Relaxed structures: GaAlO3

The amount of F in GaAlO3 was varied, by putting it in place of one O atom (site 1 of 2) in cells of 40 and 10 atoms. In each cell the atoms and the lattice relaxed.

F substituting for O (site 1 of 2) in GaAlO3 (R32), 4.17% F, relaxed in PBEsol:
{"group": "C2", "cell": {"a": 10.568, "b": 9.863, "c": 7.193, "beta": 95.05}, "sites": [["Al", "4c", 0.1033, 0.5003, 0.3961], ["Al", "4c", 0.1079, 0.994, 0.3928], ["Al", "4c", 0.145, 0.7482, 0.0969], ["Al", "4c", 0.1463, 0.2501, 0.1044], ["F", "2b", 0, 0.1517, 0.5], ["Ga", "4c", 0.1049, 0.4978, 0.8964], ["Ga", "4c", 0.1055, 0.0013, 0.8943], ["Ga", "4c", 0.1408, 0.7497, 0.6117], ["Ga", "4c", 0.1588, 0.2565, 0.6098], ["O", "2a", 0, 0.341, 0], ["O", "2a", 0, 0.8424, 0], ["O", "2b", 0, 0.6454, 0.5], ["O", "4c", 0.0715, 0.9312, 0.6428], ["O", "4c", 0.0743, 0.4264, 0.6459], ["O", "4c", 0.0786, 0.0805, 0.1625], ["O", "4c", 0.0788, 0.5785, 0.158], ["O", "4c", 0.1676, 0.8264, 0.337], ["O", "4c", 0.1721, 0.3291, 0.3438], ["O", "4c", 0.1768, 0.6753, 0.8547], ["O", "4c", 0.1771, 0.1772, 0.8551], ["O", "4c", 0.248, 0.0915, 0.5], ["O", "4c", 0.2492, 0.8958, 0.9985]]}

F substituting for O (site 1 of 2) in GaAlO3 (R32), 16.7% F, relaxed in PBEsol:
10
Lattice="-2.526 4.411 -0.114 -2.4803 -4.3857 -0.0432 2.6382 1.4177 4.5663" pbc="T T T"
O -4.195 1.119 -0.124
F -1.507 0.268 -0.049
O -2.025 3.108 -0.047
Ga -2.633 -1.681 0.506
Al 0.15 -0.062 1.53
O -0.721 1.488 2.197
O -0.794 4.412 2.335
O -0.733 -1.424 2.431
Al -2.387 1.485 3.059
Ga 0.032 3.018 3.428
